Relaxed structures: Sn2Si3C4Ge

In Sn2Si3C4Ge, one C atom in 12 (site 4 of 4) was replaced by B or N. All runs used one cell of 30 atoms, in which the atoms and the lattice relaxed.

B substituting for C (site 4 of 4) in Sn2Si3C4Ge (Cm), 1 in 12, relaxed in r2SCAN:
30
Lattice="-5.1315 2.9627 0 0 5.9254 0 -1.7105 -0.9875 -14.4061" pbc="T T T"
Si -1.719 0.993 -13.971
Si -3.412 3.955 -13.971
Si -5.131 6.903 -13.971
Ge -1.731 1 -11.595
Ge -3.401 3.962 -11.596
Ge -5.131 6.889 -11.595
Si -5.132 2.963 -10.505
Si -1.711 2.963 -10.407
Si -3.421 5.925 -10.407
B -5.132 2.963 -8.591
C -1.711 2.963 -8.578
C -3.421 5.925 -8.578
Sn -3.42 1.974 -7.759
Sn -5.132 4.939 -7.759
Sn -1.711 4.937 -7.759
C -3.404 1.965 -5.531
C -1.728 4.928 -5.531
C -5.132 4.958 -5.531
Si -1.715 0.99 -4.99
Si -3.417 3.953 -4.991
Si -5.132 6.908 -4.99
C -1.707 0.986 -3.119
C -3.424 3.948 -3.123
C -5.131 6.917 -3.119
Sn -5.13 2.964 -2.332
Sn -1.712 2.964 -2.339
Sn -3.421 5.923 -2.339
C -5.129 2.964 -0.101
C -1.713 2.964 -0.106
C -3.421 5.922 -0.106

B substituting for C (site 4 of 4) in Sn2Si3C4Ge (Cm), 1 in 12, relaxed in PBEsol:
30
Lattice="-5.1099 2.95 -0.0002 0.0002 5.9003 0.0002 -1.704 -0.9838 -14.4113" pbc="T T T"
Si -1.713 0.989 -13.994
Si -3.398 3.938 -13.994
Si -5.11 6.873 -13.994
Ge -1.728 0.997 -11.615
Ge -3.384 3.946 -11.615
Ge -5.11 6.855 -11.615
Si -5.111 2.949 -10.501
Si -1.704 2.95 -10.395
Si -3.407 5.899 -10.395
B -5.11 2.95 -8.588
C -1.704 2.95 -8.566
C -3.407 5.9 -8.566
Sn -3.406 1.966 -7.748
Sn -5.11 4.918 -7.748
Sn -1.704 4.916 -7.747
C -3.391 1.957 -5.527
C -5.11 4.935 -5.527
C -1.719 4.908 -5.527
Si -1.706 0.985 -4.994
Si -3.404 3.935 -4.996
Si -5.11 6.88 -4.994
C -1.7 0.981 -3.122
C -3.41 3.931 -3.127
C -5.11 6.887 -3.122
Sn -5.108 2.951 -2.332
Sn -1.705 2.951 -2.34
Sn -3.407 5.898 -2.34
C -5.106 2.952 -0.106
C -1.707 2.952 -0.111
C -3.406 5.896 -0.111

N substituting for C (site 4 of 4) in Sn2Si3C4Ge (Cm), 1 in 12, relaxed in r2SCAN:
30
Lattice="-5.1211 2.9567 0.0001 0 5.9133 -0.0001 -1.7068 -0.9854 -14.3204" pbc="T T T"
Si -1.703 0.983 -13.873
Si -3.418 3.94 -13.874
Si -5.121 6.903 -13.873
Ge -1.7 0.982 -11.504
Ge -3.422 3.938 -11.504
Ge -5.121 6.907 -11.504
Si -5.121 2.957 -10.391
Si -1.707 2.957 -10.416
Si -3.414 5.913 -10.416
N -5.121 2.957 -8.572
C -1.706 2.957 -8.554
C -3.413 5.914 -8.554
Sn -3.398 1.963 -7.707
Sn -5.12 4.946 -7.707
Sn -1.722 4.919 -7.707
C -3.419 1.974 -5.515
C -5.121 4.922 -5.515
C -1.701 4.931 -5.515
Si -1.703 0.983 -4.962
Si -3.418 3.94 -4.963
Si -5.121 6.904 -4.962
C -1.708 0.986 -3.111
C -3.414 3.942 -3.114
C -5.121 6.898 -3.111
Sn -5.121 2.957 -2.303
Sn -1.708 2.957 -2.304
Sn -3.414 5.912 -2.304
C -5.12 2.957 -0.075
C -1.708 2.957 -0.078
C -3.414 5.912 -0.078

N substituting for C (site 4 of 4) in Sn2Si3C4Ge (Cm), 1 in 12, relaxed in PBEsol:
30
Lattice="-5.0836 2.9335 -0.0023 0.0013 5.8692 0.0023 -1.7046 -0.9842 -14.3865" pbc="T T T"
Si -1.704 0.971 -13.967
Si -3.401 3.905 -13.967
Si -5.094 6.842 -13.967
Ge -1.693 0.97 -11.591
Ge -3.404 3.903 -11.588
Ge -5.089 6.852 -11.591
Si -5.092 2.929 -10.414
Si -1.7 2.931 -10.436
Si -3.394 5.865 -10.436
N -5.089 2.93 -8.6
C -1.698 2.93 -8.581
C -3.393 5.867 -8.581
Sn -3.379 1.945 -7.715
Sn -5.087 4.904 -7.715
Sn -1.714 4.879 -7.714
C -3.394 1.956 -5.527
C -5.086 4.885 -5.527
C -1.692 4.891 -5.526
Si -1.694 0.975 -4.983
Si -3.394 3.909 -4.985
Si -5.085 6.848 -4.983
C -1.698 0.976 -3.13
C -3.391 3.911 -3.134
C -5.086 6.844 -3.13
Sn -5.085 2.932 -2.317
Sn -1.698 2.933 -2.316
Sn -3.391 5.865 -2.316
C -5.083 2.934 -0.089
C -1.697 2.934 -0.091
C -3.39 5.866 -0.091
